Relaxed structures: H4MgCdO4

Biaxial strain was applied to a sheet of H4MgCdO4 in its plane. Positive strain is tensile. Only the atoms relaxed in the strained cells.

A sheet of H4MgCdO4, relaxed in r2SCAN (VASP):
10
Lattice="5.8354 0 0 0 3.283 0 0 0 17.1227" pbc="T T F"
H 4.039 0 6.5
H 0.85 1.642 6.558
O 4.078 0 7.46
O 0.853 1.642 7.519
Mg 0 0 8.561
Cd 2.918 1.642 8.561
O 4.982 1.642 9.603
O 1.758 0 9.663
H 1.797 0 10.623
H 4.986 1.642 10.564

A sheet of H4MgCdO4, relaxed in PBEsol (VASP):
10
Lattice="5.8303 0 0 0 3.2919 0 0 0 17.1227" pbc="T T F"
H 4.008 0 6.5
H 0.869 1.646 6.551
O 4.063 0 7.468
O 0.853 1.646 7.521
Mg 0 0 8.561
Cd 2.915 1.646 8.561
O 4.977 1.646 9.601
O 1.767 0 9.655
H 1.822 0 10.623
H 4.961 1.646 10.571

A sheet of H4MgCdO4, +1% biaxial strain in its plane, relaxed in r2SCAN (VASP):
10
Lattice="5.8952 0 0 0 3.315 0 0 0 17.1227" pbc="T T F"
H 4.077 0 6.518
H 0.86 1.658 6.564
O 4.117 0 7.478
O 0.862 1.658 7.525
Mg 0 0 8.561
Cd 2.948 1.658 8.561
O 1.778 0 9.645
O 5.033 1.658 9.598
H 1.818 0 10.605
H 5.035 1.658 10.559

A sheet of H4MgCdO4, +1% biaxial strain in its plane, relaxed in PBEsol (VASP):
10
Lattice="5.89 0 0 0 3.3243 0 0 0 17.1227" pbc="T T F"
H 4.049 0 6.518
H 0.881 1.662 6.557
O 4.104 0 7.487
O 0.865 1.662 7.527
Mg 0 0 8.561
Cd 2.945 1.662 8.561
O 1.786 0 9.636
O 5.025 1.662 9.595
H 1.841 0 10.605
H 5.009 1.662 10.566

A sheet of H4MgCdO4, +2% biaxial strain in its plane, relaxed in r2SCAN (VASP):
10
Lattice="5.9536 0 0 0 3.3478 0 0 0 17.1227" pbc="T T F"
H 4.113 0 6.535
H 0.87 1.674 6.569
O 4.153 0 7.496
O 0.869 1.674 7.531
Mg 0 0 8.561
Cd 2.977 1.674 8.561
O 1.801 0 9.627
O 5.085 1.674 9.592
H 1.841 0 10.587
H 5.083 1.674 10.554

A sheet of H4MgCdO4, +2% biaxial strain in its plane, relaxed in PBEsol (VASP):
10
Lattice="5.9483 0 0 0 3.3572 0 0 0 17.1227" pbc="T T F"
H 4.086 0 6.535
H 0.891 1.679 6.563
O 4.138 0 7.504
O 0.871 1.679 7.534
Mg 0 0 8.561
Cd 2.974 1.679 8.561
O 1.81 0 9.619
O 5.078 1.679 9.588
H 1.862 0 10.588
H 5.057 1.679 10.559

A sheet of H4MgCdO4, +4% biaxial strain in its plane, relaxed in r2SCAN (VASP):
10
Lattice="6.0703 0 0 0 3.4135 0 0 0 17.1227" pbc="T T F"
H 4.189 0 6.569
H 0.893 1.707 6.578
O 4.227 0 7.531
O 0.884 1.707 7.541
Mg 0 0 8.561
Cd 3.035 1.707 8.561
O 1.844 0 9.592
O 5.187 1.707 9.582
H 5.178 1.707 10.544
H 1.881 0 10.553

A sheet of H4MgCdO4, +4% biaxial strain in its plane, relaxed in PBEsol (VASP):
10
Lattice="6.0649 0 0 0 3.4231 0 0 0 17.1227" pbc="T T F"
H 4.159 0 6.568
H 0.911 1.712 6.575
O 4.211 0 7.539
O 0.885 1.712 7.547
Mg 0 0 8.561
Cd 3.032 1.712 8.561
O 1.854 0 9.584
O 5.179 1.712 9.576
H 5.154 1.712 10.548
H 1.905 0 10.554
